Relaxed structures: Ru3Ga2Al

The outermost plane of Ga on both faces of a (010) film of Ru3Ga2Al was replaced by Si, Ge or In. The film has 12 atoms in its cell. They relaxed, at the in-plane lattice that an earlier step gave it.

A (010) film of Ru3Ga2Al, about 13 Å thick ({110} on the underlying cubic axes), relaxed in PBEsol:
12
Lattice="2.9898 0 0 0 4.2151 0 0 0 23.5752" pbc="T T F"
Ga 1.495 2.108 6.455
Ru 0 0 6.588
Al 1.495 0 8.646
Ru 0 2.108 8.624
Ga 1.495 2.108 10.696
Ru 0 0 10.755
Ru 0 2.108 12.82
Ga 1.495 0 12.879
Al 1.495 2.108 14.929
Ru 0 0 14.952
Ru 0 2.108 16.987
Ga 1.495 0 17.12

A (010) film of Ru3Ga2Al, about 13 Å thick ({110} on the underlying cubic axes), relaxed in r2SCAN:
12
Lattice="2.9898 0 0 0 4.2151 0 0 0 23.5752" pbc="T T F"
Ru 0 0 6.544
Ga 1.495 2.108 6.461
Al 1.495 0 8.613
Ru 0 2.108 8.618
Ru 0 0 10.735
Ga 1.495 2.108 10.702
Ru 0 2.108 12.841
Ga 1.495 0 12.874
Ru 0 0 14.958
Al 1.495 2.108 14.962
Ru 0 2.108 17.031
Ga 1.495 0 17.114

A (010) film of Ru3Ga2Al, about 13 Å thick ({110} on the underlying cubic axes), with Si for the outermost Ga, relaxed in PBEsol:
12
Lattice="2.9898 0 0 0 4.2151 0 0 0 23.6657" pbc="T T F"
Ru 0 0 6.589
Si 1.495 2.108 6.717
Al 1.495 0 8.664
Ru 0 2.108 8.65
Ru 0 0 10.766
Ga 1.495 2.108 10.775
Ga 1.495 0 12.891
Ru 0 2.108 12.9
Ru 0 0 15.015
Al 1.495 2.108 15.002
Si 1.495 0 16.949
Ru 0 2.108 17.076

A (010) film of Ru3Ga2Al, about 13 Å thick ({110} on the underlying cubic axes), with Si for the outermost Ga, relaxed in r2SCAN:
12
Lattice="2.9898 0 0 0 4.2151 0 0 0 23.6657" pbc="T T F"
Ru 0 0 6.557
Si 1.495 2.108 6.71
Al 1.495 0 8.636
Ru 0 2.108 8.634
Ru 0 0 10.745
Ga 1.495 2.108 10.78
Ga 1.495 0 12.886
Ru 0 2.108 12.92
Ru 0 0 15.032
Al 1.495 2.108 15.03
Si 1.495 0 16.955
Ru 0 2.108 17.109

A (010) film of Ru3Ga2Al, about 13 Å thick ({110} on the underlying cubic axes), with Ge for the outermost Ga, relaxed in PBEsol:
12
Lattice="2.9898 0 0 0 4.2151 0 0 0 23.6657" pbc="T T F"
Ru 0 0 6.592
Ge 1.495 2.108 6.569
Al 1.495 0 8.684
Ru 0 2.108 8.658
Ru 0 0 10.786
Ga 1.495 2.108 10.756
Ga 1.495 0 12.91
Ru 0 2.108 12.879
Ru 0 0 15.008
Al 1.495 2.108 14.982
Ge 1.495 0 17.097
Ru 0 2.108 17.073

A (010) film of Ru3Ga2Al, about 13 Å thick ({110} on the underlying cubic axes), with Ge for the outermost Ga, relaxed in r2SCAN:
12
Lattice="2.9898 0 0 0 4.2151 0 0 0 23.6657" pbc="T T F"
Ru 0 0 6.556
Ge 1.495 2.108 6.569
Ru 0 2.108 8.642
Al 1.495 0 8.659
Ru 0 0 10.766
Ga 1.495 2.108 10.76
Ga 1.495 0 12.906
Ru 0 2.108 12.899
Ru 0 0 15.023
Al 1.495 2.108 15.007
Ge 1.495 0 17.096
Ru 0 2.108 17.11

A (010) film of Ru3Ga2Al, about 13 Å thick ({110} on the underlying cubic axes), with In for the outermost Ga, relaxed in PBEsol:
12
Lattice="2.9898 0 0 0 4.2151 0 0 0 23.6657" pbc="T T F"
In 1.495 2.108 5.992
Ru 0 0 6.764
Ru 0 2.108 8.545
Al 1.495 0 8.805
Ga 1.495 2.108 10.659
Ru 0 0 10.865
Ru 0 2.108 12.801
Ga 1.495 0 13.007
Al 1.495 2.108 14.86
Ru 0 0 15.121
Ru 0 2.108 16.902
In 1.495 0 17.674

A (010) film of Ru3Ga2Al, about 13 Å thick ({110} on the underlying cubic axes), with In for the outermost Ga, relaxed in r2SCAN:
12
Lattice="2.9898 0 0 0 4.2151 0 0 0 23.6657" pbc="T T F"
In 1.495 2.108 5.951
Ru 0 0 6.739
Ru 0 2.108 8.532
Al 1.495 0 8.795
Ga 1.495 2.108 10.653
Ru 0 0 10.855
Ru 0 2.108 12.81
Ga 1.495 0 13.013
Al 1.495 2.108 14.871
Ru 0 0 15.134
Ru 0 2.108 16.927
In 1.495 0 17.715
